Relaxed structures: UNiAs2

One point defect at a time was put into UNiAs2: Ni vacancy; As interstitial; H interstitial. The perfect cell has 32 atoms. In each cell the atoms and the lattice relaxed.

A neutral As interstitial in UNiAs2 (P4/nmm), 32-atom cell, spin-polarized, relaxed in PBEsol:
{"group": "I4mm", "cell": {"a": 5.544, "c": 36.937}, "sites": [["As", "2a", 0, 0, 0.083], ["As", "2a", 0, 0, 0.3332], ["As", "2a", 0, 0, 0.5471], ["As", "2a", 0, 0, 0.6097], ["As", "2a", 0, 0, 0.8344], ["As", "4b", 0, 0.5, 0.1672], ["As", "4b", 0, 0.5, 0.4101], ["As", "8c", 0.237, 0.237, 0.9931], ["As", "8c", 0.2481, 0.2481, 0.7511], ["Ni", "8c", 0.2248, 0.2248, 0.1283], ["Ni", "8c", 0.2478, 0.2478, 0.372], ["U", "2a", 0, 0, 0.1919], ["U", "2a", 0, 0, 0.4346], ["U", "2a", 0, 0, 0.6907], ["U", "2a", 0, 0, 0.9309], ["U", "4b", 0, 0.5, 0.0578], ["U", "4b", 0, 0.5, 0.311]]}

A neutral H interstitial in UNiAs2 (P4/nmm), 32-atom cell, spin-polarized, relaxed in PBEsol:
33
Lattice="-3.9096 3.8922 0.0092 -3.9096 -3.8922 0.0092 3.8656 0 18.0331" pbc="T T T"
As -1.984 -1.943 0.004
As -1.984 1.956 0.004
U -3.933 -1.939 2.229
U -3.933 1.953 2.229
As -5.885 0.007 3.09
As -1.977 0.007 3.077
Ni -1.97 -1.938 4.497
Ni -3.927 0.007 4.499
Ni -0.019 0.007 4.486
Ni -1.97 1.951 4.497
As -3.921 -1.95 5.913
As -3.921 1.964 5.913
U -5.853 0.007 6.767
U -1.983 0.007 6.769
As 0.014 0.007 8.906
As -1.984 -1.923 9.002
As -3.939 0.007 9.018
As -1.984 1.937 9.002
H -0.742 0.007 10.829
U -0.063 -1.913 11.227
U -0.063 1.927 11.227
As 1.889 0.007 12.069
As -2.113 0.007 12.227
Ni -2.034 -1.967 13.536
Ni -0.079 0.007 13.528
Ni -2.034 1.98 13.536
Ni -4.073 0.007 13.584
As -0.075 -1.933 14.952
As -0.075 1.947 14.952
U -2.032 0.007 15.818
U 1.874 0.007 15.823
As -0.079 0.007 18.039
As 3.838 0.007 18.03
